Tetragonal Sr3VO4F from first principles

The starting structure is that of Sr3GaO4F (I4/mcm), with Ga replaced by V.

Method
VASP relaxed the atoms and the lattice in PBE+U, with PBE PAW potentials (O, F, V_pv, Sr_sv), a 520 eV cutoff, Gaussian smearing of 0.05 eV, U = 3.25 eV on V d and 5×5×5 k-points along the computed cell's own vectors. r2SCAN was run once at that geometry, with no U, from the same starting spins. The spins are collinear and spin–orbit coupling is left out, so no moment has an orbital part. An atom's moment is the part within a sphere round it, so the atoms' moments needn't add up to the cell's. In a test, such moments on V to Ni lay typically 0.2 to 0.4 μB from measured ordered moments. In a test, a search of spin orders like the one below ended with antiparallel spins for three in four known antiferromagnets, and with parallel ones for seven in eight ferromagnets.

Computing times, on virtual CPUs of a shared Intel Xeon server
Method | k-points | Work | Runs | Total CPU time
PBE+U (VASP) | 5×5×5 | 1 cell of 18 atoms, relaxed | 3 | 77 min
r2SCAN (VASP) | 5×5×5 | 1 cell of 18 atoms, fixed geometry | 1 | 93 min
A total includes any relaxation, mostly from another method's geometry, and further runs for band edges, spin states, other properties or references, whose cells and meshes can differ.

The PBE+U formation energy is against the pure elements, each relaxed by the same method but with no U on V. It includes the fitted corrections of Wang et al. (2021) that the Materials Project uses: −0.687 eV for each O, −0.462 eV for each F and −1.700 eV for each V. In a test on known compounds, such values lay typically 0.05 eV per atom from measured enthalpies, and over 0.18 in one case of ten. It doesn't show whether the crystal is stable against other compounds.

Structure
The crystal is tetragonal (I4/mcm). Its 18-atom cell in JSON:
{"lattice_angstrom": [[-3.4187, 3.4187, 5.9116], [3.4187, -3.4187, 5.9116], [3.4187, 3.4187, -5.9116]], "species": ["O", "O", "O", "O", "O", "O", "O", "O", "F", "F", "V", "V", "Sr", "Sr", "Sr", "Sr", "Sr", "Sr"], "fractional": [[0.4927, 0.9927, 0.2009], [0.2083, 0.7083, 0.2009], [0.5073, 0.0073, 0.7991], [0.0073, 0.2083, 0.5], [0.7083, 0.5073, 0.5], [0.9927, 0.7917, 0.5], [0.2917, 0.4927, 0.5], [0.7917, 0.2917, 0.7991], [0.5, 0.5, 0.0], [0.0, 0.0, 0.0], [0.75, 0.25, 0.5], [0.25, 0.75, 0.5], [0.8322, 0.3322, 0.1644], [0.3322, 0.1678, 0.5], [0.6678, 0.8322, 0.5], [0.1678, 0.6678, 0.8356], [0.25, 0.25, 0.0], [0.75, 0.75, 0.0]]}

Spin moments in μB, in the same order of atoms:
PBE+U: 0.00 0.00 0.00 0.00 0.00 0.00 0.00 0.00 0.00 0.00 1.82 1.82 0.01 0.01 0.01 0.01 0.00 0.00
r2SCAN: 0.01 0.01 0.01 0.01 0.01 0.01 0.01 0.01 0.00 0.00 1.74 1.74 0.01 0.01 0.01 0.01 0.01 0.01

Results
Property | Method and value
Net spin moment of the 18-atom cell | PBE+U gives 4.00 μB, r2SCAN gives 4.00 μB
Formation energy | PBE+U gives −3.094 eV/atom
Volume | PBE+U gives 15.35 Å³ per atom

In PBE+U the state given has parallel spins, and a gap at the computed k-points. Its spins started with sizes of 3 μB on V. The crystal was first relaxed from a start with parallel spins, and one other pattern of signs was then tried at that geometry. The first state is the one given. The other had antiparallel spins that cancel, and lay within 1 meV per atom of V of it, above or below. So small a difference leaves the true order open. The relaxation kept the symmetry of the atoms and their starting spins. Any distortions of under 0.02 Å were then averaged out.